Crystal record: BeAg2SiC2 (P-6m2)

The starting structure is that of LiBC (P6_3/mmc), with Li replaced by Ag and B replaced by equal parts of Be and Si in one ordered arrangement.

We optimised the atoms and lattice with plane-wave rev-vdW-DF2 in VASP, keeping the symmetry.

Computing times, on virtual CPUs of a shared server
Method | k-points | One run
rev-vdW-DF2 (VASP) | 15×15×5 | 93 s on 1 CPU
r2SCAN+rVV10 (VASP) | 15×15×5 | 3.4 min on 2 CPUs
One run is the wall time to compute the 6-atom cell from scratch, at fixed geometry with those k-points, plus any analysis of its bands, orbitals and charges, which differs between methods.

A machine-learned potential finds that this structure, once disturbed, distorts and gains at least 85 meV per atom. The density of states is a broadened average over interpolated bands, and can be 20% or more from the value at the Fermi level itself. The formation energy's elemental references include diamond-cubic C.

data_BeAg2SiC2
_symmetry_space_group_name_H-M 'P-6m2'
_symmetry_Int_Tables_number 187
_cell_length_a 3.095
_cell_length_b 3.095
_cell_length_c 9.268
_cell_angle_alpha 90
_cell_angle_beta 90
_cell_angle_gamma 120
loop_
_atom_site_label
_atom_site_fract_x
_atom_site_fract_y
_atom_site_fract_z
Be1 0.3333 0.6667 0.5
C1 0 0 0.5
C2 0.3333 0.6667 0
Si1 0 0 0
Ag1 0.6667 0.3333 0.2951

Formation energy (eV/atom): rev-vdW-DF2 gives 0.598
Volume per atom (Å³): rev-vdW-DF2 gives 12.81
Density of states at E_F (states/eV per atom): rev-vdW-DF2 gives 0.28

It has no band gap in rev-vdW-DF2.

In rev-vdW-DF2 it is unstable against its elements.